ZrHf3Si8 (Cm)

This crystal was modelled from ZrTi3Si8 (Cm; itself made from TiSi2 by substitution) by replacing Ti by Hf.

Method
We optimised the atoms and lattice with plane-wave PBEsol, keeping the symmetry. For comparison we relaxed it with the machine-learned potential SevenNet-l3i5.

Computing times, on virtual CPUs of a shared Intel Xeon (Granite Rapids) server
Method | k-points | One run
PBEsol | 6×6×5 | 3 min on 2 CPUs
r2SCAN | 6×6×5 | 4 min on 2 CPUs
SevenNet-l3i5 | n/a | 1.5 s on 1 CPU
One run is the wall time to compute the 12-atom cell from scratch, at fixed geometry with those k-points, plus any analysis of its bands, orbitals and charges, which differs between methods.

The density of states is a broadened average over interpolated bands, and can be 20% or more from the value at the Fermi level itself.

Structure
The crystal is monoclinic (Cm). Its primitive cell in extended XYZ format, in Å:
12
Lattice="3.6558 -3.6421 -0.0004 3.6558 3.6421 -0.0004 -1.8288 0 7.2001" pbc="T T T"
Si 2.741 1.821 6.421
Si 0.912 0 0.8
Si 4.57 1.817 3.589
Si 6.392 0 3.593
Si 2.741 -1.821 6.421
Si 4.571 0 0.798
Si 4.57 -1.817 3.589
Si 2.745 0 3.592
Hf 2.742 1.822 1.505
Hf 2.742 -1.822 1.505
Hf 4.569 0 5.689
Zr 0.913 0 5.691

Stability
At 0 K, SevenNet-l3i5 finds no imaginary vibration in a supercell of 48 atoms.

Properties
Formation energy (eV/atom): PBEsol gives −0.690, SevenNet-l3i5 gives −0.592
Volume per atom (Å³): PBEsol gives 15.98, SevenNet-l3i5 gives 16.52
Bulk modulus (GPa): SevenNet-l3i5 gives 130
Density of states within 0.4 eV of E_F (states/eV per atom): PBEsol gives 0.25

It has no band gap in PBEsol, and the states at the Fermi level are mainly Hf d and Si p.